Relaxed structures: Li2TaNbO6

In Li2TaNbO6, one Ta atom in 4 was replaced by Ti, Mo or Hf. All runs used one cell of 40 atoms, in which the atoms and the lattice relaxed.

Ti substituting for Ta in Li2TaNbO6 (R3), 1 in 4, spin-polarized, relaxed in PBE (VASP):
{"group": "R3", "cell": {"a": 10.358, "c": 13.954}, "sites": [["Li", "3a", 0, 0, 0.2892], ["Li", "3a", 0, 0, 0.7847], ["Li", "9b", 0.0034, 0.5013, 0.2795], ["Li", "9b", 0.169, 0.8303, 0.1183], ["Nb", "3a", 0, 0, 0.0025], ["Nb", "9b", 0.0014, 0.5015, 0.0019], ["O", "9b", 0.0036, 0.6902, 0.2352], ["O", "9b", 0.0045, 0.8142, 0.7352], ["O", "9b", 0.0057, 0.314, 0.7339], ["O", "9b", 0.0062, 0.193, 0.234], ["O", "9b", 0.018, 0.1615, 0.9011], ["O", "9b", 0.0214, 0.8585, 0.4008], ["O", "9b", 0.169, 0.0259, 0.5673], ["O", "9b", 0.1705, 0.1478, 0.0685], ["Ta", "9b", 0.0011, 0.4997, 0.4999], ["Ti", "3a", 0, 0, 0.5023]]}

Hf substituting for Ta in Li2TaNbO6 (R3), 1 in 4, spin-polarized, relaxed in PBE (VASP):
{"group": "R3", "cell": {"a": 10.401, "c": 14.034}, "sites": [["Hf", "3a", 0, 0, 0.4941], ["Li", "3a", 0, 0, 0.2812], ["Li", "3a", 0, 0, 0.7883], ["Li", "9b", 0.0002, 0.5014, 0.7842], ["Li", "9b", 0.1656, 0.3337, 0.6141], ["Nb", "3a", 0, 0, 0.0028], ["Nb", "9b", 0.1676, 0.3386, 0.3346], ["O", "9b", 0.0034, 0.1896, 0.235], ["O", "9b", 0.0042, 0.6897, 0.2342], ["O", "9b", 0.0046, 0.3138, 0.7365], ["O", "9b", 0.0048, 0.8147, 0.7357], ["O", "9b", 0.0185, 0.853, 0.3974], ["O", "9b", 0.0198, 0.1616, 0.902], ["O", "9b", 0.171, 0.1458, 0.0685], ["O", "9b", 0.1792, 0.0269, 0.5694], ["Ta", "9b", 0.0004, 0.5, 0.5015]]}
